Relaxed structures: AgCu2Al

The amount of Au in AgCu2Al was varied, by putting it in place of one Ag atom (next to 2 Ag, 5 Al and 5 Cu) in cells of 32 and 16 atoms. In each cell the atoms and the lattice relaxed.

Au substituting for Ag (next to 2 Ag, 5 Al and 5 Cu) in AgCu2Al (Pm), 12.5% Au, relaxed in r2SCAN (VASP):
32
Lattice="5.6314 -0.9871 4.3924 -5.6314 -0.9871 4.3924 0 -7.9586 -4.3813" pbc="T T T"
Cu 0.011 -3.897 -2.114
Al -2.823 -6.374 -0.957
Al 0.002 -6.365 -0.992
Al 2.814 -6.365 -0.992
Cu -1.38 -4.504 -0.037
Cu 1.408 -4.498 -0.01
Ag 0.001 -2.518 1.051
Au -4.224 -6.992 1.202
Ag -1.381 -6.965 1.195
Ag 1.408 -6.96 1.196
Ag 4.196 -6.965 1.195
Al -1.421 -0.552 2.162
Al 1.408 -0.537 2.151
Cu -2.827 -4.884 2.278
Cu -0.003 -4.877 2.314
Cu 2.818 -4.877 2.314
Cu -4.224 -2.983 3.265
Cu -1.431 -2.987 3.262
Cu 1.408 -2.98 3.267
Cu 4.247 -2.987 3.262
Al 0.007 -7.361 3.436
Cu -2.81 -1.019 4.265
Cu 0.003 -1.015 4.258
Cu 2.813 -1.015 4.258
Cu -1.436 -5.491 4.356
Cu 1.408 -5.495 4.371
Ag -2.817 -3.505 5.443
Ag -0.003 -3.518 5.417
Ag 2.818 -3.518 5.417
Al 1.408 -1.542 6.536
Al -1.395 -1.539 6.554
Cu -0.005 -2.006 8.658

Au substituting for Ag (next to 2 Ag, 5 Al and 5 Cu) in AgCu2Al (Pm), 12.5% Au, relaxed in PBEsol (VASP):
32
Lattice="5.6048 -0.9674 4.3767 -5.6048 -0.9674 4.3767 0 -7.9267 -4.3942" pbc="T T T"
Cu 0.008 -3.888 -2.124
Al -2.808 -6.324 -0.975
Al 0.001 -6.317 -1.001
Al 2.802 -6.317 -1.001
Cu -1.381 -4.467 -0.032
Cu 1.401 -4.462 -0.012
Ag 0.001 -2.497 1.039
Au -4.204 -6.952 1.174
Ag -1.378 -6.93 1.167
Ag 1.401 -6.926 1.167
Ag 4.18 -6.93 1.167
Al -1.412 -0.551 2.146
Al 1.401 -0.538 2.137
Cu -2.811 -4.856 2.252
Cu -0.003 -4.85 2.276
Cu 2.805 -4.85 2.276
Cu -4.204 -2.965 3.246
Cu -1.419 -2.97 3.244
Cu 1.401 -2.965 3.247
Cu 4.222 -2.97 3.244
Al 0.005 -7.292 3.402
Cu -2.796 -0.995 4.247
Cu 0.004 -0.992 4.24
Cu 2.799 -0.992 4.24
Cu -1.421 -5.434 4.345
Cu 1.401 -5.435 4.352
Ag -2.803 -3.464 5.416
Ag -0.002 -3.475 5.395
Ag 2.804 -3.475 5.395
Al -1.39 -1.518 6.523
Al 1.401 -1.52 6.509
Cu -0.006 -1.963 8.624

Au substituting for Ag (next to 2 Ag, 5 Al and 5 Cu) in AgCu2Al (Pm), 25% Au, relaxed in r2SCAN (VASP):
16
Lattice="2.8984 -1.1507 4.221 -2.8984 -1.1507 4.221 0 -7.9731 -3.9136" pbc="T T T"
Cu 0.035 -3.829 -1.818
Al 0 -6.572 -0.578
Cu -1.449 -4.692 0.129
Cu 1.449 -4.698 0.187
Ag -0.004 -2.643 0.925
Au -1.449 -7.164 1.544
Ag 1.449 -7.111 1.553
Cu -0.035 -4.98 2.403
Cu -1.449 -2.998 3.133
Cu 1.449 -3.046 3.103
Al 0 -7.722 3.643
Cu 0.042 -1.122 4.055
Ag 0.004 -3.794 5.147
Al -1.449 -1.794 6.158
Al 1.449 -1.813 6.196
Cu -0.042 -2.272 8.276

Au substituting for Ag (next to 2 Ag, 5 Al and 5 Cu) in AgCu2Al (Pm), 25% Au, relaxed in PBEsol (VASP):
16
Lattice="2.886 -1.0768 4.2321 -2.886 -1.0768 4.2321 0 -7.9163 -4.048" pbc="T T T"
Al 0.01 -6.398 -0.733
Cu -1.443 -4.561 0.082
Cu 1.443 -4.564 0.157
Ag -0.008 -2.569 0.98
Au -1.443 -7.071 1.345
Ag 1.443 -7.017 1.376
Cu -2.84 -4.934 2.333
Cu -0.046 -4.934 2.333
Cu 1.443 -3.047 3.126
Cu -1.443 -2.985 3.165
Al -0.01 -7.474 3.499
Cu 0.054 -1.077 4.057
Ag 0.008 -3.646 5.212
Al -1.443 -1.681 6.19
Al 1.443 -1.692 6.246
Cu -0.054 -2.153 8.29
